Relaxed structures: BeZnTe2

In BeZnTe2, every Be atom was replaced by Mg, Cd or Hg. Each began in the structure of BeZnTe2, and the atoms and the lattice relaxed within its symmetry.

BeZnTe2 (Pm), relaxed in r2SCAN (VASP):
{"group": "Pm", "cell": {"a": 6.846, "b": 8.3, "c": 7.184, "beta": 90.01}, "sites": [["Be", "1a", 0.4978, 0, 0.4143], ["Be", "1b", 0.9959, 0.5, 0.0716], ["Be", "2c", 0.4967, 0.2496, 0.9143], ["Te", "1a", 0.3867, 0, 0.0828], ["Te", "1a", 0.8553, 0, 0.4157], ["Te", "1b", 0.3596, 0.5, 0.0583], ["Te", "1b", 0.8828, 0.5, 0.3917], ["Te", "2c", 0.3842, 0.2385, 0.5869], ["Te", "2c", 0.8583, 0.2617, 0.92], ["Zn", "1a", 0.0005, 0, 0.0788], ["Zn", "1b", 0.4979, 0.5, 0.4048], ["Zn", "2c", 0.001, 0.251, 0.5822]]}

BeZnTe2 (Pm), relaxed in PBEsol (VASP):
{"group": "Pm", "cell": {"a": 6.785, "b": 8.236, "c": 7.124, "beta": 90.0}, "sites": [["Be", "1a", 0.0029, 0, 0.071], ["Be", "1b", 0.503, 0.5, 0.4141], ["Be", "2c", 0.5035, 0.2505, 0.915], ["Te", "1a", 0.1167, 0, 0.3906], ["Te", "1a", 0.6402, 0, 0.0576], ["Te", "1b", 0.1455, 0.5, 0.4153], ["Te", "1b", 0.6126, 0.5, 0.0829], ["Te", "2c", 0.1421, 0.2377, 0.9205], ["Te", "2c", 0.6152, 0.2619, 0.5876], ["Zn", "1a", 0.5025, 0, 0.405], ["Zn", "1b", 0.9996, 0.5, 0.0778], ["Zn", "2c", 0.9994, 0.2489, 0.5822]]}

MgZnTe2 (Pm), relaxed in r2SCAN (VASP):
{"group": "Pm", "cell": {"a": 7.29, "b": 8.877, "c": 7.693, "beta": 90.01}, "sites": [["Mg", "1a", 0.0034, 0, 0.0838], ["Mg", "1b", 0.5026, 0.5, 0.4114], ["Mg", "2c", 0.502, 0.2489, 0.9101], ["Te", "1a", 0.1354, 0, 0.4275], ["Te", "1a", 0.6213, 0, 0.0935], ["Te", "1b", 0.1171, 0.5, 0.4083], ["Te", "1b", 0.6386, 0.5, 0.0762], ["Te", "2c", 0.1194, 0.2581, 0.9055], ["Te", "2c", 0.6369, 0.242, 0.5731], ["Zn", "1a", 0.5018, 0, 0.4174], ["Zn", "1b", 0.002, 0.5, 0.0768], ["Zn", "2c", 0.0022, 0.2514, 0.5763]]}

MgZnTe2 (Pm), relaxed in PBEsol (VASP):
{"group": "Pm", "cell": {"a": 7.247, "b": 8.833, "c": 7.654, "beta": 90.02}, "sites": [["Mg", "1a", 0.4981, 0, 0.4115], ["Mg", "1b", 0.9958, 0.5, 0.0835], ["Mg", "2c", 0.498, 0.2515, 0.9098], ["Te", "1a", 0.3602, 0, 0.076], ["Te", "1a", 0.8848, 0, 0.4084], ["Te", "1b", 0.3795, 0.5, 0.0957], ["Te", "1b", 0.864, 0.5, 0.4289], ["Te", "2c", 0.362, 0.2588, 0.5723], ["Te", "2c", 0.8818, 0.2407, 0.9044], ["Zn", "1a", 0.9975, 0, 0.0776], ["Zn", "1b", 0.4987, 0.5, 0.4191], ["Zn", "2c", 0.9974, 0.2491, 0.5757]]}

CdZnTe2 (Pm), relaxed in r2SCAN (VASP):
{"group": "Pm", "cell": {"a": 7.352, "b": 8.938, "c": 7.737, "beta": 90.01}, "sites": [["Cd", "1a", 0.5012, 0, 0.4128], ["Cd", "1b", 0.9954, 0.5, 0.0868], ["Cd", "2c", 0.5001, 0.251, 0.9079], ["Te", "1a", 0.3562, 0, 0.0761], ["Te", "1a", 0.8874, 0, 0.4083], ["Te", "1b", 0.381, 0.5, 0.0975], ["Te", "1b", 0.8608, 0.5, 0.4328], ["Te", "2c", 0.359, 0.2609, 0.5701], ["Te", "2c", 0.884, 0.2393, 0.9038], ["Zn", "1a", 0.997, 0, 0.0771], ["Zn", "1b", 0.4976, 0.5, 0.4183], ["Zn", "2c", 0.997, 0.2489, 0.5759]]}

CdZnTe2 (Pm), relaxed in PBEsol (VASP):
{"group": "Pm", "cell": {"a": 7.285, "b": 8.862, "c": 7.669, "beta": 90.0}, "sites": [["Cd", "1a", 0.5013, 0, 0.4127], ["Cd", "1b", 0.9955, 0.5, 0.0858], ["Cd", "2c", 0.4998, 0.251, 0.9079], ["Te", "1a", 0.3562, 0, 0.0762], ["Te", "1a", 0.8872, 0, 0.4091], ["Te", "1b", 0.3809, 0.5, 0.0974], ["Te", "1b", 0.8618, 0.5, 0.4318], ["Te", "2c", 0.3594, 0.2606, 0.57], ["Te", "2c", 0.8837, 0.2395, 0.9039], ["Zn", "1a", 0.996, 0, 0.0781], ["Zn", "1b", 0.4989, 0.5, 0.4188], ["Zn", "2c", 0.9967, 0.2493, 0.5757]]}

HgZnTe2 (Pm), relaxed in r2SCAN (VASP):
{"group": "Pm", "cell": {"a": 7.362, "b": 8.946, "c": 7.739, "beta": 90.0}, "sites": [["Hg", "1a", 0.0042, 0, 0.0886], ["Hg", "1b", 0.4959, 0.5, 0.4129], ["Hg", "2c", 0.4993, 0.2493, 0.9067], ["Te", "1a", 0.1404, 0, 0.4342], ["Te", "1a", 0.6181, 0, 0.0978], ["Te", "1b", 0.1114, 0.5, 0.4087], ["Te", "1b", 0.6451, 0.5, 0.076], ["Te", "2c", 0.1156, 0.2609, 0.904], ["Te", "2c", 0.6421, 0.2388, 0.5689], ["Zn", "1a", 0.5028, 0, 0.4183], ["Zn", "1b", 0.0037, 0.5, 0.0771], ["Zn", "2c", 0.0037, 0.2508, 0.5761]]}

HgZnTe2 (Pm), relaxed in PBEsol (VASP):
{"group": "Pm", "cell": {"a": 7.296, "b": 8.877, "c": 7.677, "beta": 90.01}, "sites": [["Hg", "1a", 0.0035, 0, 0.0874], ["Hg", "1b", 0.4967, 0.5, 0.412], ["Hg", "2c", 0.5, 0.2491, 0.9063], ["Te", "1a", 0.1388, 0, 0.4332], ["Te", "1a", 0.6178, 0, 0.0978], ["Te", "1b", 0.1118, 0.5, 0.4099], ["Te", "1b", 0.6453, 0.5, 0.0756], ["Te", "2c", 0.116, 0.2606, 0.9044], ["Te", "2c", 0.6415, 0.2391, 0.5685], ["Zn", "1a", 0.501, 0, 0.4189], ["Zn", "1b", 0.0053, 0.5, 0.0786], ["Zn", "2c", 0.004, 0.2504, 0.5765]]}
